Relaxed structures: SiGe

Hydrostatic pressure was applied to SiGe. The atoms and the lattice relaxed at each pressure.

SiGe (P1), relaxed in PBE (GPAW):
8
Lattice="0.0006 5.6187 -1.9383 4.867 -2.8079 -1.9356 -4.8677 -2.809 -1.9358" pbc="T T T"
Si -0.018 0.036 -4.147
Si 2.418 -2.51 -3.391
Ge 0.964 3.344 -3.356
Si -3.365 -0.864 -3.337
Ge -2.472 2.497 -2.482
Si -0.929 -3.395 -2.442
Ge 3.418 0.864 -2.427
Ge -0.017 0.035 -1.657

SiGe (P1), relaxed in r2SCAN (GPAW):
8
Lattice="0.0008 5.5794 -1.9309 4.8323 -2.788 -1.928 -4.833 -2.7893 -1.9279" pbc="T T T"
Si -0.015 0.031 -4.122
Si 2.402 -2.495 -3.395
Si -3.346 -0.854 -3.351
Ge 0.959 3.324 -3.366
Si -0.93 -3.365 -2.41
Ge 3.392 0.854 -2.399
Ge -2.448 2.483 -2.443
Ge -0.014 0.03 -1.66

SiGe (P1), relaxed in AM05 (SIESTA):
8
Lattice="-0.0014 5.5743 -1.9182 4.8288 -2.7876 -1.9158 -4.8292 -2.7862 -1.9188" pbc="T T T"
Si -0.016 0.031 -4.115
Si 2.402 -2.488 -3.34
Si -3.342 -0.861 -3.291
Ge 0.952 3.318 -3.306
Ge -2.452 2.478 -2.471
Si -0.919 -3.367 -2.434
Ge 3.388 0.859 -2.415
Ge -0.019 0.032 -1.639

SiGe (P1), at 2.5 GPa, relaxed in PBE (GPAW):
8
Lattice="0.0003 5.562 -1.9109 4.8182 -2.7798 -1.9083 -4.8188 -2.7806 -1.9089" pbc="T T T"
Si -0.018 0.034 -4.102
Si 2.397 -2.482 -3.318
Si -3.331 -0.861 -3.266
Ge 0.951 3.314 -3.283
Ge -2.452 2.471 -2.471
Si -0.916 -3.361 -2.432
Ge 3.384 0.858 -2.418
Ge -0.017 0.034 -1.622

SiGe (P1), at 2.5 GPa, relaxed in AM05 (SIESTA):
8
Lattice="-0.0019 5.5228 -1.8916 4.781 -2.7619 -1.8883 -4.7821 -2.7603 -1.8935" pbc="T T T"
Si -0.017 0.03 -4.072
Si 2.383 -2.459 -3.266
Si -3.309 -0.859 -3.218
Ge 0.937 3.288 -3.233
Ge -2.434 2.451 -2.464
Si -0.905 -3.336 -2.427
Ge 3.352 0.856 -2.407
Ge -0.018 0.031 -1.606

SiGe (P1), at 5 GPa, relaxed in PBE (GPAW):
8
Lattice="0.0001 5.5126 -1.8881 4.7756 -2.7553 -1.8854 -4.7765 -2.7559 -1.8865" pbc="T T T"
Si -0.017 0.033 -4.065
Si 2.379 -2.457 -3.256
Si -3.302 -0.859 -3.205
Ge 0.938 3.287 -3.221
Ge -2.433 2.447 -2.463
Si -0.903 -3.332 -2.425
Ge 3.353 0.854 -2.411
Ge -0.018 0.033 -1.594

SiGe (P1), at 5 GPa, relaxed in AM05 (SIESTA):
8
Lattice="-0.0017 5.4747 -1.8694 4.7411 -2.7379 -1.8668 -4.7422 -2.7366 -1.8715" pbc="T T T"
Si -0.017 0.029 -4.038
Si 2.366 -2.435 -3.203
Si -3.282 -0.858 -3.155
Ge 0.926 3.262 -3.169
Ge -2.416 2.425 -2.458
Si -0.89 -3.306 -2.421
Ge 3.32 0.854 -2.402
Ge -0.019 0.03 -1.584

SiGe (P1), at 10 GPa, relaxed in PBE (GPAW):
8
Lattice="0.001 5.4289 -1.8514 4.7033 -2.7126 -1.8485 -4.7053 -2.7149 -1.8501" pbc="T T T"
Si -0.018 0.031 -4.003
Si 2.348 -2.412 -3.152
Si -3.251 -0.855 -3.103
Ge 0.918 3.24 -3.118
Ge -2.401 2.404 -2.453
Si -0.881 -3.28 -2.415
Ge 3.299 0.848 -2.402
Ge -0.018 0.031 -1.554

SiGe (P1), at 10 GPa, relaxed in r2SCAN (GPAW):
8
Lattice="-0.0008 5.4061 -1.8531 4.6849 -2.7025 -1.8494 -4.6851 -2.7017 -1.851" pbc="T T T"
Si -0.015 0.026 -3.993
Si 2.338 -2.412 -3.194
Si -3.247 -0.839 -3.154
Ge 0.922 3.23 -3.165
Si -0.893 -3.266 -2.375
Ge 3.29 0.833 -2.364
Ge -2.383 2.409 -2.409
Ge -0.016 0.027 -1.559

SiGe (P1), at 10 GPa, relaxed in AM05 (SIESTA):
8
Lattice="-0.0031 5.3948 -1.8317 4.6698 -2.6992 -1.829 -4.6701 -2.6957 -1.8347" pbc="T T T"
Si -0.015 0.027 -3.981
Si 2.339 -2.391 -3.09
Ge 0.9 3.218 -3.056
Si -3.234 -0.856 -3.042
Ge -2.383 2.376 -2.451
Si -0.859 -3.254 -2.416
Ge 3.256 0.854 -2.394
Ge -0.018 0.027 -1.553
